Crystal record: Fe7Mn (P-6m2)

This crystal was modelled from Fe7Co (P-6m2; itself made from Fe by substitution) by replacing Co by Mn.

How was it computed?
VASP relaxed the cell in PBEsol, with PBE PAW potentials (Mn_pv, Fe), a 500 eV cutoff, Gaussian smearing of 0.1 eV. A copy was also relaxed with the machine-learned potential MACE-MPA-0.

Computing times, on virtual CPUs of a shared Intel Xeon server
Method | k-points | One run
PBEsol (VASP) | 17×17×3 | 71 s on 2 CPUs
MACE-MPA-0 | n/a | under 1 s on 1 CPU
One run is the wall time to compute the 8-atom cell from scratch, at fixed geometry with those k-points, plus any analysis of its bands, orbitals and charges, which differs between methods.

The properties listed below are for a state with no moment on Fe or Mn. The formation energy's elemental references include antiferromagnetic fcc Mn. The density of states is a broadened average over interpolated bands, and can be 20% or more from the value at the Fermi level itself.

Where are the atoms?
The crystal is hexagonal, P-6m2 (No. 187), with a = 2.432 Å, c = 15.393 Å. Its sites are Fe 2i (2/3, 1/3, 0.2489), 2g (0, 0, 0.1246), 1e (2/3, 1/3, 0), 2g (0, 0, 0.3742); Mn 1f (2/3, 1/3, 1/2).

What does the calculation predict?
Formation energy (eV/atom): PBEsol gives −0.029, MACE-MPA-0 gives 0.082
Volume per atom (Å³): PBEsol gives 9.86, MACE-MPA-0 gives 10.17
Bulk modulus (GPa): MACE-MPA-0 gives 218
Density of states at E_F (states/eV per atom): PBEsol gives 1.20

It has no band gap in PBEsol, and the states at the Fermi level are mainly Fe d. The force field MEAM disagrees on the volume per atom, giving 11.83 Å³.

What is known of its stability?
At 0 K, MACE-MPA-0 finds no imaginary vibration at the zone centre.